Relaxed structures from a DFT study of interstitial Cr in Sc2O3 (Ia-3)

They can include metastable forms and reference structures, such as a clean host or a free molecule. Learned potentials proposed many of the starting structures, and made any amorphous part.

A periodic cell (CrO48Sc32, charge +3, net moment 3 μB), relaxed in HSE06:
81
Lattice="0 0 -9.8336 0 9.8336 0 9.8336 0 0" pbc="T T T"
O 3.508 1.288 -8.892
O 1.399 6.221 -8.914
O 8.47 8.568 -8.937
O 6.492 3.6 -8.749
O 1.002 3.533 -8.574
O 5.874 6.335 -8.559
O 8.747 1.569 -8.526
O 3.655 4.013 -8.476
O 8.567 5.916 -8.456
O 3.974 8.45 -8.542
O 1.286 8.925 -8.473
O 6.243 1.096 -8.278
Sc 4.71 2.463 -7.707
Sc 0.049 7.386 -7.75
Cr 7.382 2.461 -7.386
Sc 2.128 4.957 -7.401
Sc 7.06 5.133 -7.385
Sc 7.7 9.622 -7.388
Sc 2.799 9.799 -7.372
Sc 0.22 2.459 -7.066
Sc 4.878 7.37 -7.022
O 8.52 3.825 -6.497
O 1.273 0.91 -6.295
O 3.64 5.831 -6.299
O 6.194 8.84 -6.315
O 3.926 1.39 -6.199
O 6.018 3.348 -6.248
O 0.953 6.307 -6.23
O 8.887 8.421 -6.212
O 8.271 1.321 -6.022
O 1.419 3.635 -5.88
O 3.528 8.536 -5.859
O 6.29 6.187 -5.835
Sc 2.455 2.098 -4.884
Sc 0.047 4.938 -4.923
Sc 4.904 4.926 -4.884
Sc 2.465 7.021 -4.923
Sc 7.365 7.713 -4.889
Sc 0.008 9.795 -4.91
Sc 4.91 9.824 -4.916
Sc 7.382 2.782 -4.714
O 3.536 3.617 -3.98
O 8.468 6.201 -4.016
O 1.372 8.544 -3.998
O 6.309 1.275 -3.932
O 8.932 3.552 -3.659
O 0.916 1.374 -3.646
O 1.298 5.849 -3.56
O 3.993 6.287 -3.635
O 5.853 8.443 -3.626
O 3.621 0.934 -3.534
O 6.206 3.967 -3.514
O 8.535 8.888 -3.542
Sc 4.884 2.446 -2.804
Sc 0.009 7.378 -2.827
Sc 2.105 0 -2.47
Sc 2.821 4.923 -2.468
Sc 7.743 4.963 -2.478
Sc 7.017 9.793 -2.46
Sc 0.043 2.476 -2.134
Sc 4.917 7.38 -2.111
O 8.554 0.955 -1.425
O 1.306 3.99 -1.404
O 6.224 5.868 -1.397
O 3.629 8.908 -1.379
O 5.829 1.372 -1.278
O 4.011 3.55 -1.292
O 8.907 6.313 -1.313
O 0.933 8.47 -1.303
O 1.391 1.306 -0.958
O 8.451 3.648 -1.007
O 3.554 6.212 -0.939
O 6.293 8.555 -0.922
Sc 7.379 2.141 -0.224
Sc 0.022 0.001 -0.051
Sc 2.472 2.824 -0.054
Sc 0.016 4.932 -0.022
Sc 4.918 4.962 -0.029
Sc 7.395 7.042 -0.049
Sc 2.462 7.738 -0.016
Sc 4.88 9.818 -0.015

A periodic cell (CrO48Sc32, charge +2, net moment 2 μB), relaxed in HSE06:
81
Lattice="0 0 -9.8336 0 9.8336 0 9.8336 0 0" pbc="T T T"
Sc 7.404 2.109 -9.823
Sc 0.023 4.912 -9.829
Sc 2.475 7.729 -9.812
Sc 7.384 7.034 -9.72
O 3.563 1.282 -8.922
O 6.311 3.625 -8.937
O 1.4 6.207 -8.908
O 8.46 8.545 -8.881
O 8.919 1.38 -8.551
O 0.948 3.536 -8.563
O 5.849 6.277 -8.575
O 4.016 8.447 -8.567
O 6.235 0.936 -8.468
O 3.643 3.977 -8.486
O 1.314 8.89 -8.458
O 8.563 5.852 -8.446
Sc 4.931 2.45 -7.753
Sc 0.036 7.372 -7.736
Sc 7.753 0.014 -7.387
Sc 2.118 4.901 -7.396
Sc 7.032 4.881 -7.402
Sc 2.836 9.827 -7.394
Sc 4.917 7.356 -7.054
Sc 0.022 2.445 -7.036
O 1.31 0.917 -6.304
O 8.551 3.959 -6.323
O 3.639 5.838 -6.332
O 6.223 8.877 -6.343
O 4.004 1.358 -6.227
O 5.868 3.514 -6.238
O 0.937 6.281 -6.223
O 8.938 8.452 -6.215
O 8.476 1.269 -5.853
O 1.39 3.612 -5.869
O 6.326 6.183 -5.908
O 3.553 8.522 -5.882
Sc 7.403 7.694 -5.07
Sc 7.382 2.786 -4.967
Sc 2.479 6.999 -4.979
Sc 4.93 9.815 -4.96
Sc 2.477 2.087 -4.94
Sc 0.013 4.879 -4.948
Sc 4.931 4.898 -4.948
Sc 0.041 9.827 -4.932
O 6.306 1.266 -4.021
O 3.546 3.605 -4.005
O 1.438 8.533 -3.99
O 8.37 6.208 -3.886
O 8.907 3.486 -3.654
O 3.957 6.295 -3.66
O 3.65 0.908 -3.557
O 0.962 1.372 -3.635
O 6.216 3.929 -3.554
O 1.311 5.813 -3.576
O 5.977 8.325 -3.615
O 8.549 8.759 -3.421
Sc 4.906 2.445 -2.841
Sc 0.215 7.348 -2.816
Sc 2.132 0.024 -2.466
Sc 7.049 0.149 -2.474
Sc 7.737 4.746 -2.482
Sc 2.821 4.871 -2.491
Cr 7.392 7.363 -2.479
Sc 0.047 2.45 -2.115
Sc 4.738 7.38 -2.14
O 6.237 5.968 -1.535
O 8.57 0.966 -1.403
O 1.302 3.987 -1.399
O 3.641 8.915 -1.381
O 5.88 1.409 -1.303
O 3.991 3.523 -1.321
O 8.809 6.404 -1.342
O 0.996 8.432 -1.296
O 6.416 8.519 -1.072
O 1.407 1.289 -0.95
O 3.515 6.194 -0.967
O 8.481 3.628 -0.936
Sc 4.94 0.015 -0.009
Sc 2.476 2.808 -0.016
Sc 4.912 4.901 -0.023
Sc 0.021 9.831 -0.009

A periodic cell (CrO48Sc32, charge +1, net moment 1 μB), relaxed in HSE06:
81
Lattice="0 0 -9.8336 0 9.8336 0 9.8336 0 0" pbc="T T T"
Sc 9.825 0.014 -9.83
Sc 0.015 4.917 -9.825
O 3.522 1.298 -8.901
O 6.286 3.625 -8.916
O 1.416 6.203 -8.892
O 8.388 8.528 -8.815
O 3.955 8.445 -8.557
O 8.891 1.416 -8.545
O 0.943 3.534 -8.531
O 5.935 6.361 -8.531
O 1.291 8.917 -8.465
O 6.195 0.961 -8.445
O 3.631 3.996 -8.448
O 8.531 5.936 -8.389
Sc 4.892 2.458 -7.74
Sc 0.114 7.38 -7.716
Sc 2.806 0.014 -7.385
Sc 7.717 0.11 -7.369
Sc 7.034 4.805 -7.379
Sc 2.112 4.9 -7.364
Cr 7.374 7.374 -7.375
Sc 0.023 2.456 -7.011
Sc 4.803 7.37 -7.034
O 6.219 8.813 -6.361
O 1.286 0.919 -6.3
O 8.556 3.954 -6.304
O 3.625 5.833 -6.284
O 3.974 1.379 -6.218
O 5.857 3.5 -6.205
O 0.962 6.303 -6.193
O 8.814 8.386 -6.218
O 6.361 6.219 -5.934
O 3.499 8.544 -5.857
O 8.463 1.291 -5.832
O 1.393 3.616 -5.848
Sc 2.459 2.091 -4.916
Sc 7.385 2.806 -4.901
Sc 0.005 4.911 -4.912
Sc 4.924 4.901 -4.917
Sc 2.458 7.011 -4.89
Sc 4.902 9.829 -4.924
Sc 9.83 9.824 -4.904
Sc 7.371 7.716 -4.801
O 6.299 1.287 -3.995
O 3.538 3.621 -3.986
O 8.447 6.192 -3.953
O 1.381 8.534 -3.973
O 0.932 1.375 -3.622
O 8.903 3.521 -3.616
O 3.995 6.299 -3.63
O 5.832 8.464 -3.623
O 3.622 0.93 -3.54
O 6.217 3.971 -3.535
O 1.3 5.846 -3.521
O 8.547 8.892 -3.498
Sc 4.913 2.459 -2.823
Sc 0.017 7.365 -2.804
Sc 2.094 0.001 -2.458
Sc 7.011 0.022 -2.459
Sc 2.826 4.913 -2.456
Sc 7.736 4.891 -2.458
Sc 0.001 2.455 -2.092
Sc 4.899 7.382 -2.111
O 8.532 0.943 -1.381
O 1.294 3.983 -1.377
O 6.203 5.856 -1.417
O 3.617 8.901 -1.392
O 5.847 1.393 -1.3
O 3.985 3.537 -1.293
O 8.917 6.283 -1.292
O 0.92 8.45 -1.285
O 6.302 8.556 -0.962
O 1.377 1.294 -0.93
O 8.45 3.629 -0.921
O 3.533 6.217 -0.942
Sc 7.378 7.032 -0.115
Sc 4.912 0.005 -0.004
Sc 7.364 2.11 -0.015
Sc 2.459 2.823 0.001
Sc 4.917 4.923 -0.015
Sc 2.457 7.738 -0.023

A periodic cell (CrO48Sc32), relaxed in HSE06:
81
Lattice="0 0 -9.8336 0 9.8336 0 9.8336 0 0" pbc="T T T"
Sc 4.928 4.923 -9.829
Sc 9.831 4.929 -9.825
Sc 4.918 9.832 -9.831
Sc 9.825 9.829 -9.82
O 3.522 1.3 -8.899
O 6.295 3.615 -8.913
O 1.411 6.198 -8.892
O 8.441 8.525 -8.84
O 8.893 1.411 -8.551
O 3.952 8.451 -8.561
O 6.19 0.964 -8.452
O 0.94 3.53 -8.535
O 5.91 6.308 -8.526
O 1.301 8.914 -8.455
O 3.628 3.987 -8.445
O 8.526 5.909 -8.441
Sc 4.904 2.462 -7.738
Sc 0.068 7.359 -7.706
Sc 2.807 0.01 -7.384
Sc 7.707 0.066 -7.39
Sc 7.043 4.849 -7.359
Sc 2.111 4.903 -7.365
Cr 7.375 7.373 -7.374
Sc 0.012 2.452 -7.012
Sc 4.847 7.391 -7.043
O 1.29 0.928 -6.303
O 8.56 3.951 -6.297
O 3.615 5.836 -6.294
O 6.224 8.839 -6.309
O 3.977 1.383 -6.214
O 5.856 3.504 -6.199
O 0.965 6.298 -6.189
O 8.84 8.44 -6.222
O 1.393 3.614 -5.85
O 6.308 6.222 -5.909
O 3.503 8.55 -5.855
O 8.454 1.301 -5.836
Sc 2.462 2.093 -4.914
Sc 7.383 2.806 -4.904
Sc 4.924 4.919 -4.928
Sc 9.832 4.918 -4.918
Sc 2.462 7.012 -4.902
Sc 4.92 9.818 -4.924
Sc 9.819 9.825 -4.921
Sc 7.39 7.705 -4.848
O 6.302 1.288 -3.986
O 3.533 3.623 -3.985
O 1.385 8.537 -3.976
O 8.454 6.189 -3.95
O 0.934 1.38 -3.625
O 8.9 3.522 -3.614
O 3.987 6.301 -3.627
O 5.836 8.454 -3.614
O 3.624 0.931 -3.536
O 6.214 3.975 -3.53
O 1.301 5.848 -3.521
O 8.552 8.892 -3.505
Sc 4.911 2.462 -2.824
Sc 0.013 7.366 -2.804
Sc 2.094 0.003 -2.46
Sc 7.014 0.01 -2.463
Sc 2.825 4.911 -2.454
Sc 7.735 4.904 -2.453
Sc 0.003 2.452 -2.094
Sc 4.903 7.381 -2.11
O 8.536 0.939 -1.385
O 1.292 3.982 -1.381
O 6.197 5.854 -1.411
O 3.615 8.899 -1.393
O 5.849 1.394 -1.303
O 3.984 3.533 -1.292
O 8.913 6.293 -1.301
O 0.929 8.447 -1.288
O 6.295 8.56 -0.966
O 1.382 1.293 -0.931
O 8.447 3.626 -0.93
O 3.529 6.212 -0.939
Sc 7.357 7.043 -0.069
Sc 7.365 2.109 -0.011
Sc 2.457 2.824 -0.001
Sc 2.454 7.736 -0.012

A periodic cell (CrO48Sc32, charge +2, net moment 4 μB), relaxed in HSE06:
81
Lattice="0 0 -9.8336 0 9.8336 0 9.8336 0 0" pbc="T T T"
O 3.339 1.28 -8.856
O 6.301 3.613 -8.904
O 1.384 6.193 -8.905
O 8.379 8.493 -8.891
Cr 1.28 1.19 -8.635
O 9.046 1.311 -8.582
O 6.204 0.953 -8.458
O 0.924 3.534 -8.539
O 3.629 3.986 -8.487
O 8.533 5.832 -8.457
O 5.854 6.286 -8.548
O 4.001 8.425 -8.527
O 1.279 8.851 -8.472
Sc 4.904 2.465 -7.721
Sc 9.829 7.344 -7.722
Sc 2.099 4.924 -7.379
Sc 7.002 4.914 -7.388
Sc 7.729 9.822 -7.368
Sc 2.952 9.667 -7.253
Sc 4.958 7.326 -7.011
Sc 9.726 2.597 -6.925
O 1.301 0.983 -6.516
O 8.49 4.035 -6.258
O 3.624 5.835 -6.317
O 6.227 8.889 -6.312
O 3.997 1.329 -6.207
O 5.829 3.512 -6.225
O 0.939 6.301 -6.215
O 8.901 8.458 -6.22
O 8.437 1.319 -5.871
O 6.309 6.196 -5.863
O 1.347 3.627 -5.844
O 3.597 8.478 -5.794
Sc 2.474 2.114 -4.939
Sc 7.342 2.824 -4.898
Sc 4.914 4.911 -4.929
Sc 9.825 4.938 -4.894
Sc 2.46 6.995 -4.92
Sc 7.378 7.72 -4.927
Sc 4.952 9.822 -4.894
Sc 9.815 9.825 -4.931
O 6.301 1.291 -3.976
O 3.521 3.612 -4.011
O 8.44 6.209 -3.979
O 1.395 8.556 -4.021
O 0.954 1.385 -3.642
O 8.888 3.525 -3.621
O 3.978 6.296 -3.637
O 5.869 8.431 -3.629
O 3.623 0.936 -3.536
O 6.2 3.975 -3.538
O 1.293 5.865 -3.542
O 8.549 8.908 -3.549
Sc 9.827 7.352 -2.861
Sc 4.915 2.457 -2.835
Sc 2.825 4.944 -2.506
Sc 7.717 4.918 -2.468
Sc 2.115 9.82 -2.495
Sc 6.98 9.824 -2.492
Sc 9.814 2.472 -2.115
Sc 4.908 7.37 -2.118
O 8.487 0.935 -1.441
O 1.3 3.985 -1.425
O 6.202 5.86 -1.404
O 0.946 8.407 -1.354
O 3.613 8.9 -1.385
O 5.827 1.392 -1.287
O 4.016 3.573 -1.344
O 8.885 6.32 -1.303
O 3.526 6.209 -0.952
O 8.443 3.615 -0.948
O 6.29 8.546 -0.938
O 1.315 1.283 -0.819
Sc 9.581 9.58 -0.238
Sc 2.539 2.992 -0.112
Sc 7.346 2.114 -0.025
Sc 4.942 4.938 -0.019
Sc 9.815 4.929 -0.01
Sc 7.342 6.98 -0.012
Sc 2.459 7.713 -0.006
Sc 4.913 9.812 -0.022

A periodic cell (CrO48Sc32, charge +6), relaxed in DD-RSH-CAM:
81
Lattice="0 0 -9.8336 0 9.8336 0 9.8336 0 0" pbc="T T T"
Sc 7.312 6.974 -9.813
O 6.279 3.649 -8.889
O 3.15 1.322 -8.822
O 1.355 6.243 -8.846
O 8.446 8.471 -8.825
Cr 1.074 1.102 -8.742
O 9.269 1.198 -8.579
O 1.265 9.289 -8.632
O 6.252 0.991 -8.482
O 1.049 3.067 -8.501
O 3.637 4.029 -8.467
O 8.536 5.785 -8.454
O 5.859 6.318 -8.529
O 3.934 8.474 -8.537
Sc 4.951 2.529 -7.675
Sc 9.718 7.197 -7.632
Sc 6.996 4.927 -7.351
Sc 2.175 4.958 -7.302
Sc 7.672 9.765 -7.296
Sc 3.037 9.785 -7.216
Sc 4.941 7.344 -7.006
O 1.335 1.038 -6.75
Sc 9.778 2.639 -6.798
O 3.628 5.854 -6.294
O 6.219 8.885 -6.299
O 4.026 1.374 -6.197
O 5.851 3.543 -6.214
O 8.506 4.058 -6.235
O 0.954 6.281 -6.189
O 8.884 8.437 -6.173
O 8.485 1.303 -5.907
O 6.299 6.221 -5.851
O 1.373 3.641 -5.812
O 3.602 8.509 -5.787
Sc 4.974 0 -4.885
Sc 2.539 2.172 -4.884
Sc 7.341 2.835 -4.898
Sc 4.941 4.94 -4.899
Sc 0 4.956 -4.862
Sc 2.491 7 -4.91
Sc 7.36 7.689 -4.888
Sc 9.753 9.79 -4.847
O 1.387 8.536 -4.051
O 6.32 1.309 -3.982
O 3.544 3.628 -3.987
O 8.459 6.222 -3.948
O 3.648 0.952 -3.558
O 0.992 1.354 -3.596
O 8.886 3.539 -3.619
O 3.989 6.301 -3.619
O 5.889 8.46 -3.616
O 6.222 3.988 -3.54
O 1.308 5.858 -3.518
O 8.572 8.917 -3.461
Sc 0.026 7.318 -2.87
Sc 4.928 2.49 -2.845
Sc 2.205 9.719 -2.637
Sc 6.968 0.026 -2.519
Sc 2.835 4.943 -2.495
Sc 7.688 4.951 -2.479
Sc 9.771 2.543 -2.167
Sc 4.949 7.364 -2.147
O 8.477 1.013 -1.396
O 1.308 3.927 -1.35
O 6.223 5.891 -1.38
O 1.012 8.442 -1.365
O 3.663 8.886 -1.399
O 5.789 1.392 -1.307
O 4.061 3.607 -1.336
O 8.916 6.379 -1.267
O 8.442 3.666 -0.955
O 3.539 6.221 -0.954
O 6.369 8.577 -0.919
O 1.211 1.261 -0.551
Sc 9.381 9.378 -0.459
Sc 7.199 2.204 -0.119
Sc 2.653 3.017 -0.061
Sc 9.794 4.996 -0.09
Sc 2.542 7.673 -0.07
Sc 4.954 4.978 -0.006
Sc 4.977 9.77 -0.041

A periodic cell (CrO48Sc32, charge +5, net moment 1 μB), relaxed in DD-RSH-CAM:
81
Lattice="0 0 -9.8336 0 9.8336 0 9.8336 0 0" pbc="T T T"
O 6.287 3.639 -8.889
O 1.357 6.23 -8.852
O 8.425 8.453 -8.858
O 3.15 1.299 -8.827
Cr 1.259 1.2 -8.731
O 9.159 1.237 -8.587
O 1.247 9.321 -8.573
O 6.216 0.981 -8.47
O 1.136 2.927 -8.474
O 3.616 4 -8.504
O 8.546 5.788 -8.462
O 5.864 6.318 -8.535
O 3.913 8.472 -8.512
Sc 4.953 2.516 -7.676
Sc 9.729 7.233 -7.657
Sc 7.004 4.918 -7.359
Sc 2.184 4.969 -7.294
Sc 7.723 9.793 -7.343
Sc 2.99 9.744 -7.157
Sc 4.962 7.354 -7.003
Sc 9.717 2.523 -6.814
O 1.319 0.984 -6.525
O 8.503 4.016 -6.256
O 3.632 5.852 -6.299
O 6.234 8.891 -6.31
O 4.022 1.358 -6.205
O 5.841 3.539 -6.215
O 0.958 6.297 -6.197
O 8.905 8.445 -6.206
O 8.442 1.29 -5.852
O 1.355 3.638 -5.869
O 6.308 6.216 -5.863
O 3.613 8.493 -5.767
Sc 2.496 2.147 -4.904
Sc 7.34 2.833 -4.887
Sc 4.941 4.937 -4.903
Sc 9.83 4.942 -4.884
Sc 2.479 7.008 -4.897
Sc 7.373 7.712 -4.906
Sc 4.981 9.831 -4.881
Sc 9.796 9.803 -4.883
O 6.306 1.311 -3.97
O 3.532 3.63 -4.006
O 8.457 6.218 -3.97
O 1.399 8.548 -4.012
O 0.977 1.373 -3.586
O 8.89 3.54 -3.611
O 3.983 6.304 -3.623
O 5.884 8.451 -3.621
O 3.631 0.949 -3.547
O 6.216 3.984 -3.548
O 1.301 5.862 -3.525
O 8.56 8.91 -3.516
Sc 4.931 2.471 -2.853
Sc 0.005 7.354 -2.868
Sc 2.162 9.767 -2.561
Sc 6.977 0.015 -2.513
Sc 7.693 4.944 -2.494
Sc 2.84 4.962 -2.519
Sc 9.778 2.515 -2.136
Sc 4.937 7.374 -2.141
O 8.458 1.001 -1.449
O 4.083 3.627 -1.372
O 6.215 5.89 -1.394
O 3.637 8.897 -1.383
O 5.795 1.395 -1.28
O 1.323 3.962 -1.329
O 8.891 6.353 -1.301
O 0.963 8.433 -1.328
O 3.532 6.232 -0.952
O 8.458 3.661 -0.94
O 6.327 8.565 -0.924
O 1.251 1.274 -0.664
Sc 9.454 9.544 -0.324
Sc 2.687 3.003 -0.169
Sc 7.281 2.168 -0.063
Sc 9.779 5.041 -0.128
Sc 2.52 7.693 -0.065
Sc 4.967 4.982 -0.012
Sc 7.318 6.989 0
Sc 4.969 9.77 -0.034

A periodic cell (CrO48Sc32, charge +4, net moment 2 μB), relaxed in DD-RSH-CAM:
81
Lattice="0 0 -9.8336 0 9.8336 0 9.8336 0 0" pbc="T T T"
O 8.472 8.584 -8.965
O 3.524 1.295 -8.901
O 1.393 6.23 -8.929
O 6.606 3.579 -8.713
O 1.025 3.545 -8.609
O 5.874 6.319 -8.586
O 3.962 8.455 -8.56
O 8.704 1.617 -8.534
O 3.674 4.021 -8.497
O 8.571 5.942 -8.486
O 1.284 8.93 -8.505
O 6.258 1.164 -8.157
Sc 0.051 7.396 -7.768
Sc 4.667 2.466 -7.677
Cr 7.367 2.457 -7.4
Sc 2.133 4.972 -7.423
Sc 7.077 5.168 -7.41
Sc 7.679 9.59 -7.407
Sc 2.785 9.796 -7.39
Sc 0.246 2.47 -7.133
Sc 4.87 7.366 -7.048
O 8.488 3.768 -6.641
O 1.238 0.911 -6.317
O 6.039 3.306 -6.273
O 3.635 5.835 -6.309
O 0.956 6.311 -6.252
O 6.182 8.819 -6.331
O 3.884 1.388 -6.204
O 8.88 8.446 -6.23
O 8.135 1.352 -6.099
O 1.393 3.641 -5.913
O 3.528 8.537 -5.885
O 6.283 6.177 -5.85
Sc 2.435 2.108 -4.896
Sc 4.885 4.943 -4.885
Sc 0.079 4.965 -4.914
Sc 2.471 7.028 -4.948
Sc 7.358 7.713 -4.904
Sc 0.037 9.76 -4.907
Sc 4.9 9.825 -4.93
Sc 7.345 2.765 -4.704
O 3.526 3.616 -3.992
O 8.476 6.208 -4.038
O 1.374 8.537 -4.011
O 6.293 1.272 -3.916
O 0.91 1.364 -3.667
O 8.922 3.556 -3.716
O 3.984 6.293 -3.65
O 3.611 0.943 -3.553
O 1.304 5.861 -3.579
O 5.854 8.454 -3.644
O 8.531 8.886 -3.56
O 6.195 3.969 -3.539
Sc 4.871 2.448 -2.809
Sc 0.002 7.378 -2.839
Sc 2.103 0.008 -2.492
Sc 2.816 4.926 -2.488
Sc 7.734 4.976 -2.509
Sc 7.019 9.791 -2.468
Sc 0.048 2.483 -2.173
Sc 4.919 7.386 -2.142
O 8.56 0.966 -1.44
O 1.307 3.988 -1.43
O 6.222 5.88 -1.418
O 3.615 8.905 -1.404
O 5.829 1.378 -1.259
O 4.007 3.567 -1.314
O 8.897 6.315 -1.337
O 0.936 8.473 -1.331
O 8.463 3.662 -1.059
O 1.391 1.316 -0.987
O 3.547 6.23 -0.97
O 6.273 8.56 -0.941
Sc 7.408 2.172 -0.276
Sc 2.48 2.827 -0.085
Sc 0.024 4.947 -0.054
Sc 4.881 5.003 -0.072
Sc 7.391 7.055 -0.076
Sc 0.034 9.821 -0.096
Sc 4.834 9.8 -0.066
Sc 2.45 7.737 -0.033

A periodic cell (CrO48Sc32, charge +3, net moment 3 μB), relaxed in DD-RSH-CAM:
81
Lattice="0 0 -9.8336 0 9.8336 0 9.8336 0 0" pbc="T T T"
O 3.515 1.29 -8.892
O 1.395 6.223 -8.91
O 8.472 8.569 -8.93
O 6.501 3.594 -8.747
O 1.009 3.539 -8.569
O 5.875 6.329 -8.557
O 8.744 1.578 -8.52
O 3.656 4.005 -8.477
O 8.562 5.922 -8.462
O 3.972 8.456 -8.54
O 1.287 8.919 -8.478
O 6.248 1.099 -8.269
Sc 4.709 2.457 -7.707
Sc 0.048 7.383 -7.749
Cr 7.382 2.46 -7.387
Sc 2.132 4.958 -7.399
Sc 7.06 5.133 -7.391
Sc 7.7 9.622 -7.382
Sc 2.795 9.798 -7.373
Sc 0.22 2.466 -7.067
Sc 4.879 7.373 -7.023
O 8.514 3.822 -6.506
O 1.272 0.918 -6.294
O 6.021 3.339 -6.253
O 3.639 5.837 -6.294
O 6.199 8.834 -6.309
O 3.919 1.384 -6.204
O 0.956 6.3 -6.232
O 8.886 8.428 -6.215
O 8.262 1.327 -6.024
O 1.413 3.633 -5.88
O 3.532 8.534 -5.863
O 6.289 6.186 -5.843
Sc 2.458 2.099 -4.885
Sc 0.048 4.939 -4.921
Sc 4.903 4.929 -4.884
Sc 2.464 7.024 -4.922
Sc 7.366 7.709 -4.888
Sc 0.011 9.795 -4.909
Sc 4.912 9.825 -4.917
Sc 7.376 2.782 -4.714
O 3.543 3.616 -3.977
O 8.472 6.202 -4.011
O 1.368 8.542 -3.994
O 6.303 1.28 -3.925
O 8.925 3.553 -3.661
O 0.922 1.369 -3.645
O 1.3 5.854 -3.565
O 3.989 6.282 -3.632
O 5.857 8.448 -3.624
O 3.62 0.938 -3.539
O 6.208 3.966 -3.52
O 8.533 8.886 -3.548
Sc 4.882 2.448 -2.799
Sc 0.009 7.379 -2.824
Sc 2.109 0 -2.469
Sc 2.817 4.923 -2.469
Sc 7.742 4.962 -2.475
Sc 7.018 9.794 -2.463
Sc 0.044 2.475 -2.138
Sc 4.917 7.379 -2.115
O 8.552 0.956 -1.419
O 1.308 3.986 -1.399
O 6.226 5.871 -1.391
O 3.627 8.903 -1.374
O 5.837 1.371 -1.276
O 4.005 3.555 -1.292
O 8.904 6.308 -1.314
O 0.938 8.475 -1.306
O 1.384 1.308 -0.96
O 8.458 3.643 -1.014
O 3.559 6.214 -0.944
O 6.288 8.554 -0.928
Sc 7.385 2.141 -0.224
Sc 2.469 2.822 -0.054
Sc 0.023 9.832 -0.051
Sc 0.015 4.931 -0.02
Sc 4.916 4.963 -0.029
Sc 7.394 7.046 -0.05
Sc 2.463 7.735 -0.017
Sc 4.879 9.818 -0.018

A periodic cell (CrO48Sc32, charge +1, net moment 1 μB), relaxed in DD-RSH-CAM:
81
Lattice="0 0 -9.8336 0 9.8336 0 9.8336 0 0" pbc="T T T"
Sc 0.01 4.916 -9.827
O 3.531 1.299 -8.894
O 6.281 3.619 -8.913
O 1.406 6.205 -8.892
O 8.396 8.53 -8.824
O 6.202 0.961 -8.454
O 8.893 1.405 -8.544
O 0.946 3.539 -8.533
O 3.627 3.982 -8.457
O 5.926 6.353 -8.53
O 3.954 8.452 -8.546
O 1.296 8.912 -8.468
O 8.53 5.925 -8.395
Sc 4.898 2.455 -7.733
Sc 0.112 7.38 -7.724
Sc 2.802 0.015 -7.379
Sc 7.723 0.111 -7.368
Sc 7.025 4.803 -7.381
Sc 2.114 4.899 -7.37
Cr 7.375 7.374 -7.374
Sc 0.018 2.461 -7.015
Sc 4.804 7.367 -7.025
O 6.219 8.823 -6.353
O 1.289 0.932 -6.293
O 8.546 3.954 -6.295
O 3.62 5.836 -6.282
O 3.97 1.376 -6.216
O 5.857 3.509 -6.205
O 0.961 6.296 -6.202
O 8.824 8.396 -6.219
O 1.386 3.616 -5.855
O 6.354 6.218 -5.925
O 3.51 8.543 -5.858
O 8.469 1.295 -5.836
Sc 2.459 2.101 -4.912
Sc 7.379 2.801 -4.9
Sc 0.005 4.91 -4.911
Sc 4.922 4.904 -4.917
Sc 2.456 7.014 -4.898
Sc 0 9.827 -4.904
Sc 4.905 9.832 -4.922
Sc 7.368 7.723 -4.804
O 6.293 1.288 -3.983
O 3.547 3.621 -3.979
O 8.454 6.202 -3.954
O 1.377 8.531 -3.97
O 0.936 1.369 -3.621
O 8.895 3.529 -3.617
O 3.984 6.292 -3.626
O 5.837 8.468 -3.619
O 3.622 0.935 -3.546
O 6.217 3.97 -3.539
O 1.3 5.855 -3.53
O 8.544 8.891 -3.509
Sc 4.913 2.458 -2.815
Sc 0.016 7.37 -2.802
Sc 2.101 0.003 -2.46
Sc 7.015 0.017 -2.454
Sc 2.814 4.912 -2.457
Sc 7.735 4.897 -2.461
Sc 0.003 2.457 -2.1
Sc 4.9 7.379 -2.114
O 8.533 0.945 -1.376
O 1.294 3.979 -1.369
O 6.205 5.857 -1.406
O 3.615 8.894 -1.386
O 5.854 1.385 -1.298
O 3.98 3.546 -1.294
O 8.912 6.281 -1.296
O 0.932 8.456 -1.289
O 6.296 8.546 -0.962
O 1.369 1.293 -0.936
O 8.456 3.626 -0.932
O 3.539 6.215 -0.946
Sc 7.381 7.025 -0.111
Sc 4.911 0.003 -0.005
Sc 9.828 0.01 0.001
Sc 7.371 2.113 -0.015
Sc 2.456 2.814 -0.003
Sc 4.917 4.921 -0.01
Sc 2.461 7.733 -0.018
